Magnetic moments of CaVGe2O7 (Ama2)

The starting structure is that of SrVSi2O7 (Ama2), with Sr replaced by Ca, and Si replaced by Ge.

Method
VASP relaxed the atoms and the lattice in PBE+U, with PBE PAW potentials (O, Ca_pv, V_pv, Ge_d), a 520 eV cutoff, Gaussian smearing of 0.05 eV, U = 3.25 eV on V d and 3×5×5 k-points along the computed cell's own vectors. r2SCAN was run once at that geometry, with no U, from the same starting spins. The spins are collinear and spin–orbit coupling is left out, so no moment has an orbital part. An atom's moment is the part within a sphere round it, so the atoms' moments needn't add up to the cell's. In a test, such moments on V to Ni lay typically 0.2 to 0.4 μB from measured ordered moments. In a test, a search of spin orders like the one below ended with antiparallel spins for three in four known antiferromagnets, and with parallel ones for seven in eight ferromagnets.

Computing times, on virtual CPUs of a shared server
Method | k-points | Work | Runs | Total CPU time
PBE+U (VASP) | 3×5×5 | 1 cell of 22 atoms, relaxed | 11 | 4.4 h
r2SCAN (VASP) | 3×5×5 | 1 cell of 22 atoms, fixed geometry | 1 | 67 min
A total includes any relaxation, mostly from another method's geometry, and further runs for band edges, spin states, other properties or references, whose cells and meshes can differ.

A machine-learned potential finds that the relaxed structure, once disturbed, distorts and gains about 36 meV per atom or more. The PBE+U formation energy is against the pure elements, each relaxed by the same method but with no U on V. It includes the fitted corrections of Wang et al. (2021) that the Materials Project uses: −0.687 eV for each O and −1.700 eV for each V. In a test on known compounds, such values lay typically 0.05 eV per atom from measured enthalpies, and over 0.18 in one case of ten. It doesn't show whether the crystal is stable against other compounds.

Structure
The crystal is orthorhombic (Ama2). Its 22-atom cell in POSCAR format:
CaVGe2O7
1.0
7.2995 0 0
0 7.6667 2.7539
0 -7.6667 2.7539
O Ca V Ge
14 2 2 4
Direct
0.5677 0.9308 0.6008
0.4323 0.6008 0.9308
0.9378 0.3984 0.082
0.0622 0.082 0.3984
0.75 0.3334 0.6347
0.25 0.0044 0.0197
0.0677 0.6008 0.9308
0.5622 0.3984 0.082
0.75 0.0197 0.0044
0.25 0.6347 0.3334
0 0.5423 0.5423
0.4378 0.082 0.3984
0.9323 0.9308 0.6008
0.5 0.5423 0.5423
0.25 0.2791 0.8481
0.75 0.8481 0.2791
0.25 0.8928 0.1222
0.75 0.1222 0.8928
0.5196 0.3975 0.6209
0.9804 0.3975 0.6209
0.0196 0.6209 0.3975
0.4804 0.6209 0.3975

Spin moments in μB, in the same order of atoms:
PBE+U: 0.00 0.00 0.00 0.00 0.00 −0.11 0.00 0.00 −0.11 0.00 0.00 0.00 0.00 0.00 0.01 0.01 1.07 1.07 0.00 0.00 0.00 0.00
r2SCAN: 0.00 0.00 0.00 0.00 0.00 −0.13 0.00 0.00 −0.13 0.00 0.00 0.00 0.00 0.00 0.01 0.01 1.05 1.05 0.00 0.00 0.00 0.00

Results
Property | Method and value
Net spin moment of the 22-atom cell | PBE+U gives 2.00 μB, r2SCAN gives 2.00 μB
Formation energy | PBE+U gives −2.412 eV/atom
Volume | PBE+U gives 14.01 Å³ per atom

In PBE+U the state given has parallel spins, and a gap at the computed k-points. Its spins started with sizes of 3 μB on V. The crystal was first relaxed from a start with parallel spins, and one other pattern of signs was then tried at that geometry. The first state is the one given. The other had antiparallel spins that cancel, and lay within 1 meV per atom of V of it, above or below. So small a difference leaves the true order open. The relaxation kept the symmetry of the atoms and their starting spins. Any distortions of under 0.02 Å were then averaged out.